Relaxed structures: In2BP3

Biaxial strain was applied to In2BP3 in the (001) plane. Positive strain is tensile. Indices refer to the conventional cell of the ordered crystal (I-4m2). The atoms and the rest of the lattice relaxed, so that the only stress is the imposed one.

In2BP3 (I-4m2), relaxed in AM05 (Quantum ESPRESSO):
{"group": "I-4m2", "cell": {"a": 3.756, "c": 17.166}, "sites": [["B", "2a", 0, 0, 0], ["In", "4e", 0, 0, 0.3442], ["P", "2d", 0, 0.5, 0.75], ["P", "4f", 0, 0.5, 0.0592]]}

In2BP3 (I-4m2), relaxed in rev-vdW-DF2 (CP2K):
{"group": "I-4m2", "cell": {"a": 3.789, "c": 17.376}, "sites": [["B", "2a", 0, 0, 0], ["In", "4e", 0, 0, 0.3443], ["P", "2d", 0, 0.5, 0.75], ["P", "4f", 0, 0.5, 0.0593]]}

In2BP3 (I-4m2), -1.2% biaxial strain in the (001) plane, relaxed in PBEsol (VASP):
{"group": "I-4m2", "cell": {"a": 3.701, "c": 17.318}, "sites": [["B", "2a", 0, 0, 0], ["In", "4e", 0, 0, 0.3443], ["P", "2d", 0, 0.5, 0.75], ["P", "4f", 0, 0.5, 0.059]]}

In2BP3 (I-4m2), -1.2% biaxial strain in the (001) plane, relaxed in AM05 (Quantum ESPRESSO):
{"group": "I-4m2", "cell": {"a": 3.711, "c": 17.334}, "sites": [["B", "2a", 0, 0, 0], ["In", "4e", 0, 0, 0.3442], ["P", "2d", 0, 0.5, 0.75], ["P", "4f", 0, 0.5, 0.0591]]}

In2BP3 (I-4m2), -1.2% biaxial strain in the (001) plane, relaxed in rev-vdW-DF2 (CP2K):
{"group": "I-4m2", "cell": {"a": 3.744, "c": 17.541}, "sites": [["B", "2a", 0, 0, 0], ["In", "4e", 0, 0, 0.3443], ["P", "2d", 0, 0.5, 0.75], ["P", "4f", 0, 0.5, 0.0591]]}

In2BP3 (I-4m2), -2.4% biaxial strain in the (001) plane, relaxed in PBEsol (VASP):
{"group": "I-4m2", "cell": {"a": 3.656, "c": 17.484}, "sites": [["B", "2a", 0, 0, 0], ["In", "4e", 0, 0, 0.3443], ["P", "2d", 0, 0.5, 0.75], ["P", "4f", 0, 0.5, 0.0589]]}

In2BP3 (I-4m2), -2.4% biaxial strain in the (001) plane, relaxed in AM05 (Quantum ESPRESSO):
{"group": "I-4m2", "cell": {"a": 3.666, "c": 17.497}, "sites": [["B", "2a", 0, 0, 0], ["In", "4e", 0, 0, 0.3442], ["P", "2d", 0, 0.5, 0.75], ["P", "4f", 0, 0.5, 0.059]]}

In2BP3 (I-4m2), -2.4% biaxial strain in the (001) plane, relaxed in rev-vdW-DF2 (CP2K):
{"group": "I-4m2", "cell": {"a": 3.698, "c": 17.703}, "sites": [["B", "2a", 0, 0, 0], ["In", "4e", 0, 0, 0.3444], ["P", "2d", 0, 0.5, 0.75], ["P", "4f", 0, 0.5, 0.0589]]}

In2BP3 (I-4m2), -3.6% biaxial strain in the (001) plane, relaxed in PBEsol (VASP):
{"group": "I-4m2", "cell": {"a": 3.611, "c": 17.648}, "sites": [["B", "2a", 0, 0, 0], ["In", "4e", 0, 0, 0.3443], ["P", "2d", 0, 0.5, 0.75], ["P", "4f", 0, 0.5, 0.0587]]}

In2BP3 (I-4m2), -3.6% biaxial strain in the (001) plane, relaxed in AM05 (Quantum ESPRESSO):
{"group": "I-4m2", "cell": {"a": 3.621, "c": 17.657}, "sites": [["B", "2a", 0, 0, 0], ["In", "4e", 0, 0, 0.3443], ["P", "2d", 0, 0.5, 0.75], ["P", "4f", 0, 0.5, 0.0588]]}

In2BP3 (I-4m2), -3.6% biaxial strain in the (001) plane, relaxed in rev-vdW-DF2 (CP2K):
{"group": "I-4m2", "cell": {"a": 3.653, "c": 17.862}, "sites": [["B", "2a", 0, 0, 0], ["In", "4e", 0, 0, 0.3444], ["P", "2d", 0, 0.5, 0.75], ["P", "4f", 0, 0.5, 0.0587]]}

In2BP3 (I-4m2), -3.6% biaxial strain in the (001) plane, other dimensions held, relaxed in PBEsol (VASP):
{"group": "I-4m2", "cell": {"a": 3.611, "c": 17.148}, "sites": [["B", "2a", 0, 0, 0], ["In", "4e", 0, 0, 0.3446], ["P", "2d", 0, 0.5, 0.75], ["P", "4f", 0, 0.5, 0.0583]]}

In2BP3 (I-4m2), -3.6% biaxial strain in the (001) plane, other dimensions held, relaxed in AM05 (Quantum ESPRESSO):
{"group": "I-4m2", "cell": {"a": 3.621, "c": 17.167}, "sites": [["B", "2a", 0, 0, 0], ["In", "4e", 0, 0, 0.3445], ["P", "2d", 0, 0.5, 0.75], ["P", "4f", 0, 0.5, 0.0584]]}

In2BP3 (I-4m2), -3.6% biaxial strain in the (001) plane, other dimensions held, relaxed in rev-vdW-DF2 (CP2K):
{"group": "I-4m2", "cell": {"a": 3.653, "c": 17.376}, "sites": [["B", "2a", 0, 0, 0], ["In", "4e", 0, 0, 0.3446], ["P", "2d", 0, 0.5, 0.75], ["P", "4f", 0, 0.5, 0.0585]]}
